Relaxed structures: SrTiO3

In SrTiO3, a fraction x of the Ti atoms was replaced by Zr. Every composition used one cell of 10 atoms with 2 of these sites, and the atoms and the lattice relaxed.

Sr2ZrTiO6 (I4/m), relaxed in r2SCAN+D3(BJ)-ATM (our DFT code):
{"group": "I4/m", "cell": {"a": 5.629, "c": 8.091}, "sites": [["O", "4e", 0, 0, 0.2571], ["O", "8h", 0.1987, 0.2859, 0.5], ["Sr", "4d", 0, 0.5, 0.25], ["Ti", "2b", 0, 0, 0.5], ["Zr", "2a", 0, 0, 0]]}

Sr2ZrTiO6 (I4/m), relaxed in AM05 (SIESTA):
{"group": "I4/m", "cell": {"a": 5.635, "c": 8.091}, "sites": [["O", "4e", 0, 0, 0.2571], ["O", "8h", 0.2005, 0.2844, 0.5], ["Sr", "4d", 0, 0.5, 0.25], ["Ti", "2b", 0, 0, 0.5], ["Zr", "2a", 0, 0, 0]]}

SrZrO3 (I4/mcm), unstable to distortion according to a learned potential, relaxed in r2SCAN+D3(BJ)-ATM (our DFT code):
{"group": "I4/mcm", "cell": {"a": 5.757, "c": 8.345}, "sites": [["O", "4a", 0, 0, 0.25], ["O", "8h", 0.1913, 0.3087, 0.5], ["Sr", "4b", 0, 0.5, 0.25], ["Zr", "4c", 0, 0, 0]]}

SrZrO3 (I4/mcm), unstable to distortion according to a learned potential, relaxed in AM05 (SIESTA):
{"group": "I4/mcm", "cell": {"a": 5.761, "c": 8.343}, "sites": [["O", "4a", 0, 0, 0.25], ["O", "8h", 0.1925, 0.3075, 0.5], ["Sr", "4b", 0, 0.5, 0.25], ["Zr", "4c", 0, 0, 0]]}
